Crystal record: MoRu2Al (Fm-3m)

This crystal was built from TaRu2Al (Fm-3m) by replacing Ta by Mo.

How was it computed?
VASP relaxed the cell in PBE, with PBE PAW potentials (Al, Mo_sv, Ru_pv), a 450 eV cutoff, Gaussian smearing of 0.1 eV. A copy was also relaxed with the machine-learned potential MACE-MPA-0, r2SCAN (VASP) and LDA (Quantum ESPRESSO).

Computing times, on virtual CPUs of a shared server
Method | k-points | One run
PBE (VASP) | 10×10×10 | not given
LDA (Quantum ESPRESSO) | 10×10×10 | 66 s on 1 CPU
r2SCAN (VASP) | 10×10×10 | not given
MACE-MPA-0 | n/a | under 1 s on 1 CPU
One run is the wall time to compute the 4-atom cell from scratch, at fixed geometry with those k-points, plus any analysis of its bands, orbitals and charges, which differs between methods.

The density of states is a broadened average over interpolated bands, and can be 20% or more from the value at the Fermi level itself. The Fermi velocity is from interpolated bands, which at times puts it 10 to 20% too low.

Where are the atoms?
data_MoRu2Al
_symmetry_space_group_name_H-M 'Fm-3m'
_symmetry_Int_Tables_number 225
_cell_length_a 6.115
_cell_length_b 6.115
_cell_length_c 6.115
_cell_angle_alpha 90
_cell_angle_beta 90
_cell_angle_gamma 90
loop_
_atom_site_label
_atom_site_fract_x
_atom_site_fract_y
_atom_site_fract_z
Al1 0 0 0.5
Ru1 0.25 0.25 0.25
Mo1 0 0 0

What is known of its stability?
At 0 K, PBE finds no imaginary vibration at the zone centre.

What does the calculation predict?
Property | PBE | MACE-MPA-0 | r2SCAN | LDA
Formation energy (eV/atom) | −0.305 | −0.297 | −0.359 | n/a
Volume per atom (Å³) | 14.29 | 14.29 | 14.08 | 13.60
Bulk modulus (GPa) | 244 | 272 | n/a | n/a
Density of states at E_F (states/eV per atom) | 0.97 | n/a | 0.92 | 0.87
Shear modulus (GPa) | 85 | 72 | n/a | n/a
Debye temperature from elasticity (K) | 414 | 383 | n/a | n/a
Highest phonon at Γ (cm⁻¹) | 305 | 295 | n/a | 322
Mean Fermi velocity (10⁵ m/s) | 2.4 | n/a | 2.5 | 2.6

It has no band gap in PBE, and the states at the Fermi level are mainly Ru d and Mo d.